Relaxed structures: Ti3O5

In Ti3O5, one Ti atom in 12 (site 1 of 2) was replaced by Si or Rh. All runs used one cell of 32 atoms, in which the atoms and the lattice relaxed.

Ti3O5 (C2/c), relaxed in HISS:
{"group": "C2/c", "cell": {"a": 10.085, "b": 4.954, "c": 7.284, "beta": 113.35}, "sites": [["O", "4e", 0, 0.1864, 0.75], ["O", "8f", 0.0806, 0.3568, 0.4367], ["O", "8f", 0.1902, 0.1765, 0.1573], ["Ti", "4a", 0, 0, 0], ["Ti", "8f", 0.1269, 0.4616, 0.7101]]}

Si substituting for Ti (site 1 of 2) in Ti3O5 (C2/c), 1 in 12, relaxed in r2SCAN:
{"group": "P-1", "cell": {"a": 5.599, "b": 7.445, "c": 8.684, "alpha": 112.5, "beta": 91.92, "gamma": 97.39}, "sites": [["O", "2i", 0.0146, 0.1676, 0.2174], ["O", "2i", 0.0746, 0.9034, 0.3497], ["O", "2i", 0.1311, 0.5076, 0.8523], ["O", "2i", 0.191, 0.1977, 0.9689], ["O", "2i", 0.2042, 0.593, 0.4383], ["O", "2i", 0.2662, 0.9168, 0.0547], ["O", "2i", 0.2814, 0.2837, 0.5301], ["O", "2i", 0.3815, 0.0013, 0.6542], ["O", "2i", 0.4145, 0.5791, 0.142], ["O", "2i", 0.4761, 0.3165, 0.2593], ["Si", "1a", 0, 0, 0], ["Ti", "1h", 0.5, 0.5, 0.5], ["Ti", "2i", 0.0731, 0.8327, 0.5474], ["Ti", "2i", 0.156, 0.4266, 0.2063], ["Ti", "2i", 0.2564, 0.2557, 0.7617], ["Ti", "2i", 0.3334, 0.0834, 0.3017], ["Ti", "2i", 0.4353, 0.6957, 0.968]]}

Si substituting for Ti (site 1 of 2) in Ti3O5 (C2/c), 1 in 12, relaxed in PBEsol:
{"group": "P-1", "cell": {"a": 5.601, "b": 7.414, "c": 8.636, "alpha": 112.61, "beta": 91.58, "gamma": 97.83}, "sites": [["O", "2i", 0.0181, 0.1683, 0.2184], ["O", "2i", 0.0827, 0.905, 0.3494], ["O", "2i", 0.1245, 0.5108, 0.8547], ["O", "2i", 0.1952, 0.1995, 0.9668], ["O", "2i", 0.2063, 0.5958, 0.4405], ["O", "2i", 0.2667, 0.9159, 0.0537], ["O", "2i", 0.2795, 0.2815, 0.5287], ["O", "2i", 0.3832, 0.0072, 0.6598], ["O", "2i", 0.4242, 0.5844, 0.1443], ["O", "2i", 0.4831, 0.3191, 0.258], ["Si", "1a", 0, 0, 0], ["Ti", "1h", 0.5, 0.5, 0.5], ["Ti", "2i", 0.0766, 0.8356, 0.5495], ["Ti", "2i", 0.1652, 0.4278, 0.2075], ["Ti", "2i", 0.2431, 0.2553, 0.7549], ["Ti", "2i", 0.3394, 0.0842, 0.3003], ["Ti", "2i", 0.4276, 0.6894, 0.964]]}

Rh substituting for Ti (site 1 of 2) in Ti3O5 (C2/c), 1 in 12, relaxed in r2SCAN:
{"group": "P-1", "cell": {"a": 5.606, "b": 7.465, "c": 8.884, "alpha": 111.66, "beta": 91.62, "gamma": 97.75}, "sites": [["O", "2i", 0.0165, 0.2333, 0.2912], ["O", "2i", 0.0572, 0.9149, 0.3498], ["O", "2i", 0.1187, 0.4942, 0.8461], ["O", "2i", 0.2291, 0.2267, 0.9716], ["O", "2i", 0.2295, 0.597, 0.4254], ["O", "2i", 0.2787, 0.2819, 0.5399], ["O", "2i", 0.2965, 0.9058, 0.0715], ["O", "2i", 0.3877, 0.9925, 0.6514], ["O", "2i", 0.4256, 0.5895, 0.143], ["O", "2i", 0.4789, 0.32, 0.2594], ["Rh", "1a", 0, 0, 0], ["Ti", "1h", 0.5, 0.5, 0.5], ["Ti", "2i", 0.0918, 0.816, 0.5316], ["Ti", "2i", 0.1553, 0.4057, 0.1917], ["Ti", "2i", 0.2648, 0.2442, 0.7496], ["Ti", "2i", 0.3176, 0.0839, 0.2918], ["Ti", "2i", 0.4107, 0.6767, 0.9555]]}

Rh substituting for Ti (site 1 of 2) in Ti3O5 (C2/c), 1 in 12, relaxed in PBEsol:
{"group": "P-1", "cell": {"a": 5.575, "b": 7.441, "c": 8.85, "alpha": 111.63, "beta": 92.11, "gamma": 97.7}, "sites": [["O", "2i", 0.0121, 0.2334, 0.2918], ["O", "2i", 0.0551, 0.9154, 0.35], ["O", "2i", 0.117, 0.4896, 0.8437], ["O", "2i", 0.229, 0.5967, 0.4245], ["O", "2i", 0.2294, 0.2238, 0.9698], ["O", "2i", 0.2803, 0.2823, 0.5393], ["O", "2i", 0.2941, 0.903, 0.0695], ["O", "2i", 0.3912, 0.992, 0.6521], ["O", "2i", 0.423, 0.5883, 0.1425], ["O", "2i", 0.4787, 0.3209, 0.2608], ["Rh", "1a", 0, 0, 0], ["Ti", "1h", 0.5, 0.5, 0.5], ["Ti", "2i", 0.0956, 0.817, 0.531], ["Ti", "2i", 0.1544, 0.4016, 0.1898], ["Ti", "2i", 0.2686, 0.2438, 0.7491], ["Ti", "2i", 0.3095, 0.083, 0.288], ["Ti", "2i", 0.4097, 0.6731, 0.953]]}

Rh substituting for Ti (site 1 of 2) in Ti3O5 (C2/c), 1 in 12, relaxed in HISS:
{"group": "P-1", "cell": {"a": 5.564, "b": 7.409, "c": 8.914, "alpha": 112.19, "beta": 91.56, "gamma": 97.34}, "sites": [["O", "2i", 0.0234, 0.2371, 0.2977], ["O", "2i", 0.0628, 0.9173, 0.3522], ["O", "2i", 0.1269, 0.5063, 0.8511], ["O", "2i", 0.2148, 0.2305, 0.9745], ["O", "2i", 0.2252, 0.5993, 0.421], ["O", "2i", 0.2741, 0.2759, 0.5403], ["O", "2i", 0.302, 0.9178, 0.0827], ["O", "2i", 0.3785, 0.9886, 0.6467], ["O", "2i", 0.419, 0.5805, 0.1422], ["O", "2i", 0.4734, 0.3135, 0.2519], ["Rh", "1a", 0, 0, 0], ["Ti", "1h", 0.5, 0.5, 0.5], ["Ti", "2i", 0.0848, 0.8155, 0.527], ["Ti", "2i", 0.1467, 0.405, 0.1928], ["Ti", "2i", 0.2667, 0.2501, 0.7595], ["Ti", "2i", 0.3348, 0.0995, 0.3068], ["Ti", "2i", 0.4282, 0.6932, 0.9736]]}
